Relaxed structures: TaB2

Biaxial strain was applied to TaB2 in the (0001) plane. Positive strain is tensile. The atoms and the rest of the lattice relaxed, so that the only stress is the imposed one.

TaB2 (P6/mmm), -0.75% biaxial strain in the (0001) plane, relaxed in PBE (GPAW):
{"group": "P6/mmm", "cell": {"a": 3.074, "c": 3.35}, "sites": [["B", "2d", "1/3", "2/3", 0.5], ["Ta", "1a", 0, 0, 0]]}

TaB2 (P6/mmm), -0.75% biaxial strain in the (0001) plane, relaxed in PBEsol (VASP):
{"group": "P6/mmm", "cell": {"a": 3.064, "c": 3.311}, "sites": [["B", "2d", "1/3", "2/3", 0.5], ["Ta", "1a", 0, 0, 0]]}

TaB2 (P6/mmm), -0.75% biaxial strain in the (0001) plane, relaxed in LDA (SIESTA):
{"group": "P6/mmm", "cell": {"a": 3.047, "c": 3.273}, "sites": [["B", "2d", "1/3", "2/3", 0.5], ["Ta", "1a", 0, 0, 0]]}

TaB2 (P6/mmm), +0.75% biaxial strain in the (0001) plane, relaxed in PBE (GPAW):
{"group": "P6/mmm", "cell": {"a": 3.121, "c": 3.305}, "sites": [["B", "2d", "1/3", "2/3", 0.5], ["Ta", "1a", 0, 0, 0]]}

TaB2 (P6/mmm), +0.75% biaxial strain in the (0001) plane, relaxed in PBEsol (VASP):
{"group": "P6/mmm", "cell": {"a": 3.111, "c": 3.265}, "sites": [["B", "2d", "1/3", "2/3", 0.5], ["Ta", "1a", 0, 0, 0]]}

TaB2 (P6/mmm), +0.75% biaxial strain in the (0001) plane, relaxed in LDA (SIESTA):
{"group": "P6/mmm", "cell": {"a": 3.093, "c": 3.229}, "sites": [["B", "2d", "1/3", "2/3", 0.5], ["Ta", "1a", 0, 0, 0]]}

TaB2 (P6/mmm), +1.5% biaxial strain in the (0001) plane, relaxed in PBE (GPAW):
{"group": "P6/mmm", "cell": {"a": 3.144, "c": 3.282}, "sites": [["B", "2d", "1/3", "2/3", 0.5], ["Ta", "1a", 0, 0, 0]]}

TaB2 (P6/mmm), +1.5% biaxial strain in the (0001) plane, relaxed in PBEsol (VASP):
{"group": "P6/mmm", "cell": {"a": 3.134, "c": 3.245}, "sites": [["B", "2d", "1/3", "2/3", 0.5], ["Ta", "1a", 0, 0, 0]]}

TaB2 (P6/mmm), +1.5% biaxial strain in the (0001) plane, relaxed in LAK (VASP):
{"group": "P6/mmm", "cell": {"a": 3.146, "c": 3.311}, "sites": [["B", "2d", "1/3", "2/3", 0.5], ["Ta", "1a", 0, 0, 0]]}

TaB2 (P6/mmm), +1.5% biaxial strain in the (0001) plane, relaxed in LDA (SIESTA):
{"group": "P6/mmm", "cell": {"a": 3.116, "c": 3.21}, "sites": [["B", "2d", "1/3", "2/3", 0.5], ["Ta", "1a", 0, 0, 0]]}

TaB2 (P6/mmm), +1.5% biaxial strain in the (0001) plane, other dimensions held, relaxed in PBE (GPAW):
{"group": "P6/mmm", "cell": {"a": 3.144, "c": 3.328}, "sites": [["B", "2d", "1/3", "2/3", 0.5], ["Ta", "1a", 0, 0, 0]]}

TaB2 (P6/mmm), +1.5% biaxial strain in the (0001) plane, other dimensions held, relaxed in PBEsol (VASP):
{"group": "P6/mmm", "cell": {"a": 3.134, "c": 3.289}, "sites": [["B", "2d", "1/3", "2/3", 0.5], ["Ta", "1a", 0, 0, 0]]}

TaB2 (P6/mmm), +1.5% biaxial strain in the (0001) plane, other dimensions held, relaxed in LDA (SIESTA):
{"group": "P6/mmm", "cell": {"a": 3.116, "c": 3.25}, "sites": [["B", "2d", "1/3", "2/3", 0.5], ["Ta", "1a", 0, 0, 0]]}
